Crystal record: Zn5Cd3Hg2Se2Te8 (Pm)

This crystal was modelled from Cd4HgSeTe4 (R3m; itself made from CdTe by substitution) by replacing 62.5% of the Cd by Zn in an ordered pattern.

How was it computed?
Structure relaxed by PBEsol in the program GPAW. Also run on that structure: the hybrid HSE06 (VASP).

Computing times, on virtual CPUs of a shared Intel Xeon server
Method | k-points | One run
PBEsol (GPAW) | 5×3×1 | 7.5 min on 6 CPUs
r2SCAN (VASP) | 5×3×1 | not given
r2SCAN0 (VASP) | 3×2×1 | not given
HSE06 (VASP) | 3×2×1 | not given
One run is the wall time to compute the 20-atom cell from scratch, at fixed geometry with those k-points, plus any analysis of its bands, orbitals and charges, which differs between methods.

Spin-orbit coupling is left out of the properties listed below, though the crystal holds Hg and Te.

What does the calculation predict?
Property | Method and value
Band gap (eV) | PBEsol gives 0.06, HSE06 gives 0.94
Formation energy (eV/atom) | PBEsol gives −0.363
Volume per atom (Å³) | PBEsol gives 29.67

The PBEsol gap is so narrow that the bands may be crossed or inverted. r2SCAN0 typically makes a semiconductor's gap 0.7 eV too wide. The hybrid r2SCAN0 in the program VASP disagrees on the band gap, giving 1.77 eV.

What is known of its stability?
At 0 K, the machine-learned potential PET-OMat-S finds no imaginary vibration in a supercell of 40 atoms. Its PBEsol energy of mixing from Cd4HgSeTe4 and Zn4HgSeTe4 in the R3m structure is +3 meV/atom.

Where are the atoms?
The crystal is monoclinic (Pm). Its primitive cell in POSCAR format:
Zn5Cd3Hg2Se2Te8
1.0
4.3787 0 0
0 -7.5881 0.0152
0 2.565 -17.863
Se Zn Cd Te Hg
2 5 3 8 2
Direct
0.5 0.9361 0.3531
0 0.4608 0.3435
0 0.0053 0.0025
0 0.4041 0.2066
0 0.7925 0.3871
0.5 0.0993 0.8044
0 0.6046 0.8019
0.5 0.5 0.0028
0.5 0.903 0.2062
0.5 0.2959 0.3872
0 0.0653 0.1497
0.5 0.5398 0.1578
0 0.8432 0.5345
0.5 0.3441 0.543
0 0.2532 0.7603
0.5 0.7533 0.7553
0.5 0.1379 0.9511
0 0.6658 0.9489
0 0.1942 0.6044
0.5 0.7017 0.5995